Relaxed structures: BeCdZn2S4

In BeCdZn2S4, one S atom in 16 (site 1 of 8) was replaced by P, Cl or Se. All runs used one cell of 32 atoms, in which the atoms and the lattice relaxed.

BeCdZn2S4 (Cm), relaxed in r2SCAN:
{"group": "Cm", "cell": {"a": 25.229, "b": 3.789, "c": 6.596, "beta": 95.38}, "sites": [["Be", "2a", 0.1258, 0.5, 0.8733], ["Be", "2a", 0.1264, 0, 0.3771], ["Cd", "2a", 0.0015, 0, 0.0031], ["Cd", "2a", 0.3717, 0.5, 0.6129], ["S", "2a", 0.0432, 0.5, 0.833], ["S", "2a", 0.0437, 0, 0.3596], ["S", "2a", 0.1499, 0.5, 0.2154], ["S", "2a", 0.1511, 0, 0.7199], ["S", "2a", 0.2726, 0.5, 0.5916], ["S", "2a", 0.278, 0, 0.0987], ["S", "2a", 0.4025, 0.5, 0.9824], ["S", "2a", 0.4166, 0, 0.4527], ["Zn", "2a", 0.0095, 0.5, 0.4985], ["Zn", "2a", 0.2426, 0.5, 0.2464], ["Zn", "2a", 0.2437, 0, 0.7552], ["Zn", "2a", 0.3712, 0, 0.1303]]}

BeCdZn2S4 (Cm), relaxed in PBEsol:
{"group": "Cm", "cell": {"a": 25.036, "b": 3.764, "c": 6.549, "beta": 95.33}, "sites": [["Be", "2a", 0.1261, 0.5, 0.8735], ["Be", "2a", 0.1268, 0, 0.3772], ["Cd", "2a", 0.0018, 0, 0.0036], ["Cd", "2a", 0.3719, 0.5, 0.6141], ["S", "2a", 0.0432, 0.5, 0.8333], ["S", "2a", 0.0437, 0, 0.3598], ["S", "2a", 0.1496, 0.5, 0.2151], ["S", "2a", 0.1509, 0, 0.7194], ["S", "2a", 0.2727, 0.5, 0.591], ["S", "2a", 0.2779, 0, 0.098], ["S", "2a", 0.4028, 0.5, 0.9827], ["S", "2a", 0.4163, 0, 0.453], ["Zn", "2a", 0.0092, 0.5, 0.4985], ["Zn", "2a", 0.2426, 0.5, 0.2459], ["Zn", "2a", 0.2436, 0, 0.7546], ["Zn", "2a", 0.3711, 0, 0.1303]]}

P substituting for S (site 1 of 8) in BeCdZn2S4 (Cm), 1 in 16, spin-polarized, relaxed in r2SCAN:
32
Lattice="-0.0002 7.5355 -0.0001 0.6032 -3.7676 -6.5527 -12.6991 -1.8836 0.0315" pbc="T T T"
Cd -12.063 -1.89 -6.5
Cd -12.06 1.891 -6.499
S -5.079 -1.882 -5.89
S -5.116 1.883 -5.907
Zn -2.74 -1.885 -5.678
Zn -2.799 1.885 -5.671
S -8.4 -3.766 -5.119
S -8.413 -0.002 -5.121
Zn -6.082 -3.763 -4.92
Zn -6.091 -0.004 -4.921
S -11.18 -1.889 -4.173
S -11.175 1.889 -4.171
Be -9.106 -1.89 -4.063
Be -9.1 1.891 -4.062
S -1.794 -1.883 -3.553
P -1.743 1.885 -3.612
Zn -12.157 0 -3.258
Zn -12.148 3.768 -3.257
S -5.541 -0.006 -2.658
S -5.536 3.774 -2.657
Cd -3.051 0.061 -2.542
Cd -3.047 3.708 -2.539
S -8.7 -1.886 -1.815
S -8.686 1.887 -1.81
Zn -6.395 -1.885 -1.592
Zn -6.373 1.885 -1.583
S -11.479 0.001 -1.063
S -11.501 3.767 -1.062
Be -9.423 0.002 -0.803
Be -9.433 3.766 -0.807
S -2.46 -0.006 -0.11
S -2.462 3.774 -0.107

P substituting for S (site 1 of 8) in BeCdZn2S4 (Cm), 1 in 16, spin-polarized, relaxed in PBEsol (doubtful):
32
Lattice="-0.0003 7.4475 -0.0006 0.6091 -3.7232 -6.5332 -12.6077 -1.8614 0.0512" pbc="T T T"
Cd -11.965 -1.868 -6.454
Cd -11.963 1.87 -6.452
S -5.034 -1.859 -5.869
S -5.066 1.861 -5.887
Zn -2.71 -1.861 -5.653
Zn -2.759 1.863 -5.656
S -8.336 -3.722 -5.092
S -8.353 0 -5.094
Zn -6.029 -3.721 -4.896
Zn -6.042 -0.002 -4.898
S -11.091 -1.869 -4.144
S -11.087 1.87 -4.142
Be -9.024 -1.869 -4.039
Be -9.019 1.87 -4.038
P -1.721 1.861 -3.611
S -1.795 -1.86 -3.525
Zn -12.062 0 -3.224
Zn -12.072 3.724 -3.224
S -5.496 -0.005 -2.647
S -5.489 3.73 -2.646
Cd -3.029 0.087 -2.516
Cd -3.024 3.638 -2.516
S -8.642 -1.864 -1.799
S -8.629 1.865 -1.794
Zn -6.346 -1.863 -1.573
Zn -6.327 1.864 -1.567
S -11.393 0.001 -1.04
S -11.42 3.724 -1.042
Be -9.345 0.002 -0.785
Be -9.36 3.723 -0.792
S -2.436 -0.003 -0.111
S -2.436 3.727 -0.11

Cl substituting for S (site 1 of 8) in BeCdZn2S4 (Cm), 1 in 16, spin-polarized, relaxed in r2SCAN:
32
Lattice="0.0005 7.4779 -0.0002 0.5992 -3.7387 -6.5313 -12.881 -1.8704 0.0091" pbc="T T T"
Cd 0.567 0.027 -6.48
Cd 0.564 3.713 -6.478
Zn -2.928 1.865 -5.977
S -5.172 -1.861 -5.88
S -5.226 1.861 -5.89
Zn -2.831 -1.868 -5.554
S -8.485 -3.738 -5.107
S -8.562 -0.001 -5.11
Zn -6.165 -3.716 -4.894
Zn -6.231 -0.025 -4.9
S -11.302 -1.954 -4.184
S -11.296 1.954 -4.182
Be -9.228 -1.917 -4.064
Be -9.219 1.916 -4.06
Cl -1.26 1.871 -3.852
S -1.944 -1.868 -3.413
Zn -11.882 0 -3.21
Zn -12.463 3.738 -3.223
S -5.698 -0.014 -2.651
Cd -3.171 0.297 -2.6
Cd -3.151 3.439 -2.596
S -5.674 3.753 -2.641
S -8.867 -1.877 -1.803
S -8.841 1.876 -1.796
Zn -6.555 -1.872 -1.591
Zn -6.515 1.872 -1.588
S -11.693 3.739 -1.06
S -11.638 0 -0.981
Be -9.565 0.003 -0.768
Be -9.603 3.736 -0.804
S -2.528 0.046 -0.139
S -2.52 3.689 -0.138

Cl substituting for S (site 1 of 8) in BeCdZn2S4 (Cm), 1 in 16, spin-polarized, relaxed in PBEsol:
32
Lattice="0.0016 7.4332 0.0007 0.5885 -3.7171 -6.4784 -12.7854 -1.861 -0.0026" pbc="T T T"
Cd 0.556 0.027 -6.435
Cd 0.553 3.689 -6.43
S -5.203 1.847 -5.859
S -5.139 -1.851 -5.843
Zn -2.909 1.853 -5.847
Zn -2.814 -1.858 -5.526
S -8.433 -3.718 -5.077
S -8.511 -0.004 -5.081
Zn -6.127 -3.7 -4.872
Zn -6.192 -0.022 -4.877
S -11.226 -1.943 -4.169
S -11.217 1.939 -4.165
Be -9.158 -1.903 -4.041
Be -9.146 1.898 -4.036
Cl -1.283 1.861 -3.765
S -1.925 -1.856 -3.398
Zn -11.802 -0.002 -3.191
Zn -12.369 3.714 -3.215
S -5.646 -0.01 -2.644
Cd -3.145 0.255 -2.576
Cd -3.124 3.463 -2.57
S -5.62 3.721 -2.633
S -8.81 -1.867 -1.808
S -8.782 1.862 -1.798
Zn -6.504 -1.863 -1.597
Zn -6.468 1.858 -1.583
S -11.605 3.715 -1.064
S -11.549 -0.003 -0.973
Be -9.484 0 -0.772
Be -9.526 3.712 -0.808
S -2.509 0.036 -0.139
S -2.5 3.678 -0.136

Se substituting for S (site 1 of 8) in BeCdZn2S4 (Cm), 1 in 16, relaxed in r2SCAN:
32
Lattice="0.0001 7.5953 0 0.5958 -3.7976 -6.582 -12.6729 -1.899 0.0202" pbc="T T T"
Cd -12.054 -1.893 -6.541
Cd -12.052 1.893 -6.54
S -5.084 -1.897 -5.928
S -5.11 1.897 -5.939
Zn -2.781 1.899 -5.767
Zn -2.743 -1.899 -5.724
S -8.404 -0.001 -5.154
S -8.385 -3.796 -5.148
Zn -6.063 -3.794 -4.954
Zn -6.079 -0.004 -4.958
S -11.163 -1.914 -4.205
S -11.159 1.914 -4.204
Be -9.089 -1.909 -4.092
Be -9.084 1.909 -4.09
S -1.784 -1.898 -3.609
Se -1.758 1.898 -3.581
Zn -12.01 0 -3.256
Zn -12.137 3.797 -3.275
S -5.55 -0.006 -2.683
S -5.543 3.803 -2.68
Cd -3.068 -0.048 -2.527
Cd -3.061 3.846 -2.526
S -8.69 -1.901 -1.829
S -8.674 1.901 -1.826
Zn -6.383 -1.9 -1.607
Zn -6.358 1.9 -1.6
S -11.484 3.797 -1.078
S -11.459 0.001 -1.044
Be -9.401 0.001 -0.802
Be -9.417 3.796 -0.818
S -2.464 -0.001 -0.116
S -2.464 3.798 -0.115

Se substituting for S (site 1 of 8) in BeCdZn2S4 (Cm), 1 in 16, relaxed in PBEsol:
32
Lattice="0 7.5441 -0.0001 0.5892 -3.772 -6.5364 -12.5764 -1.8861 0.016" pbc="T T T"
Cd -11.958 -1.879 -6.496
Cd -11.956 1.879 -6.496
S -5.049 -1.884 -5.894
S -5.077 1.884 -5.904
Zn -2.727 -1.886 -5.685
Zn -2.766 1.886 -5.732
S -8.329 -3.771 -5.117
S -8.35 -0.001 -5.122
Zn -6.019 -3.768 -4.925
Zn -6.036 -0.004 -4.929
S -11.079 -1.903 -4.18
S -11.075 1.903 -4.178
Be -9.012 -1.896 -4.065
Be -9.007 1.896 -4.063
S -1.78 -1.885 -3.582
Se -1.75 1.884 -3.558
Zn -12.054 3.772 -3.257
Zn -11.922 0 -3.237
S -5.506 -0.005 -2.67
S -5.499 3.778 -2.667
Cd -3.044 -0.048 -2.503
Cd -3.037 3.819 -2.502
S -8.633 -1.888 -1.823
S -8.616 1.888 -1.82
Zn -6.336 -1.887 -1.602
Zn -6.31 1.887 -1.595
S -11.397 3.771 -1.073
S -11.373 0.001 -1.037
Be -9.321 0.001 -0.798
Be -9.338 3.771 -0.814
S -2.437 0 -0.114
S -2.437 3.772 -0.113
